Crystal record: MgZn2Se3 (P3m1)

This crystal was built from MgZn2O3 (P3m1; itself made from ZnO by substitution) by replacing O by Se.

VASP relaxed the cell in LDA, with PBE PAW potentials (Mg, Zn, Se), a 520 eV cutoff, Gaussian smearing of 0.02 eV. That geometry also served for G0W0@PBE (VASP). A copy was also relaxed with the machine-learned potential MACE-MPA-0.

The G0W0@PBE gap is rough, as its k-mesh is coarse.

Band gap (eV): LDA gives 1.47, G0W0@PBE gives 2.79
Formation energy (eV/atom): LDA gives −0.839, MACE-MPA-0 gives −0.892
Volume per atom (Å³): LDA gives 22.89, MACE-MPA-0 gives 24.89
Mean static permittivity: LDA gives 9.1
Bulk modulus (GPa): LDA gives 63, MACE-MPA-0 gives 52
Harmonic-mean electron mass (m_e): LDA gives 0.112

In LDA the gap is direct; the valence edge is mainly Se p; the conduction edge is mainly Zn s and Se s. Local-orbital PBE+D3 in the program CP2K has no result, as it failed a test of convergence.

At 0 K, LDA finds no imaginary vibration at the zone centre.

The crystal is trigonal (P3m1). Its primitive cell in fractional coordinates:
a, b, c = 4.006, 4.006, 9.882 Å; α, β, γ = 90°, 90°, 120°
Se 0.6667 0.3333 0.9057
Se 0.3333 0.6667 0.5833
Se 0 0 0.2596
Mg 0 0 0.0012
Zn 0.6667 0.3333 0.6613
Zn 0.3333 0.6667 0.3389

Mg has 4 Se at 2.50 to 2.55 Å; Zn has 4 Se at 2.42 to 2.44 Å.

Computing times, on virtual CPUs of a shared server
Method | k-points | One run
LDA (VASP) | 8×8×3 | not given
r2SCAN+D3(BJ) (GPAW) | 8×8×3 | 5.1 min on 4 CPUs
HSE06@PBE (GPAW) | 5×5×2 | 1.9 min on 4 CPUs
G0W0@PBE (VASP) | 4×4×1 | not given
MACE-MPA-0 | n/a | under 1 s on 1 CPU
One run is the wall time to compute the 6-atom cell from scratch, at fixed geometry with those k-points, plus any analysis of its bands, orbitals and charges, which differs between methods.